Computed properties of HfGeN2 (P4/nmm)

HfGeN2 was modelled from HfTiN2 (P4/nmm; itself made from TiN by substitution) by replacing Ti by Ge.

The geometry is from PBE (VASP, 520 eV cutoff) under symmetry constraints. Values from the machine-learned potential MACE-MPA-0 follow a separate relaxation.

Computing times, on virtual CPUs of a shared server
Method | k-points | One run
PBE (VASP) | 14×14×5 | 3.2 min on 2 CPUs
TPSS (VASP) | 14×14×5 | 6.4 min on 4 CPUs
MACE-MPA-0 | n/a | under 1 s on 1 CPU
One run is the wall time to compute the 8-atom cell from scratch, at fixed geometry with those k-points, plus any analysis of its bands, orbitals and charges, which differs between methods.

An atom moved by 0.9 Å as the cell relaxed, so its bonds may not be those that it was built with. The cell's proportions changed by 33% as it relaxed. A machine-learned potential finds that this structure, once disturbed, distorts and gains at least 154 meV per atom. The density of states is a broadened average over interpolated bands, and can be 20% or more from the value at the Fermi level itself.

The crystal is tetragonal (P4/nmm). Its primitive cell in POSCAR format:
HfGeN2
1.0
3.0645 0 0
0 3.0645 0
0 0 11.525
N Ge Hf
4 2 2
Direct
0.5 0 0.0913
0 0.5 0.2995
0.5 0 0.7005
0 0.5 0.9087
0.5 0 0.3653
0 0.5 0.6347
0.5 0 0.8829
0 0.5 0.1171

Method | Formation energy (eV/atom) | Volume per atom (Å³) | Density of states at E_F (states/eV per atom)
PBE | −0.636 | 13.53 | 0.18
MACE-MPA-0 | −0.799 | 13.45 | n/a

It has no band gap in PBE.

At 0 K, MACE-MPA-0 finds it unstable, with imaginary vibration at the zone centre (down to 211i cm⁻¹).